Relaxed structures: GaS

A uniaxial stress strained GaS along [1-100]. Positive strain is tensile. The atoms and the rest of the lattice relaxed, so that the only stress is the imposed one.

GaS (P63/mmc), -1.5% uniaxial strain along [1-100], relaxed in PBE+D3(BJ) (VASP):
{"group": "Cmcm", "cell": {"a": 3.601, "b": 6.119, "c": 15.466}, "sites": [["Ga", "8f", 0, 0.3335, 0.6709], ["S", "8f", 0, 0.331, 0.0998]]}

GaS (P63/mmc), -0.75% uniaxial strain along [1-100], relaxed in PBE+D3(BJ) (VASP):
{"group": "Cmcm", "cell": {"a": 3.594, "b": 6.166, "c": 15.438}, "sites": [["Ga", "8f", 0, 0.3332, 0.6708], ["S", "8f", 0, 0.3324, 0.0998]]}

GaS (P63/mmc), +0.75% uniaxial strain along [1-100], relaxed in PBE+D3(BJ) (VASP):
{"group": "Cmcm", "cell": {"a": 3.58, "b": 6.259, "c": 15.387}, "sites": [["Ga", "8f", 0, 0.3332, 0.1705], ["S", "8f", 0, 0.3344, 0.6]]}

GaS (P63/mmc), +1.5% uniaxial strain along [1-100], relaxed in PBE+D3(BJ) (VASP):
{"group": "Cmcm", "cell": {"a": 3.575, "b": 6.306, "c": 15.373}, "sites": [["Ga", "8f", 0, 0.3329, 0.1704], ["S", "8f", 0, 0.3355, 0.6001]]}

GaS (P63/mmc), +1.5% uniaxial strain along [1-100], other dimensions held, relaxed in PBE+D3(BJ) (VASP):
{"group": "Cmcm", "cell": {"a": 3.587, "b": 6.306, "c": 15.417}, "sites": [["Ga", "8f", 0, 0.333, 0.1706], ["S", "8f", 0, 0.3351, 0.6006]]}
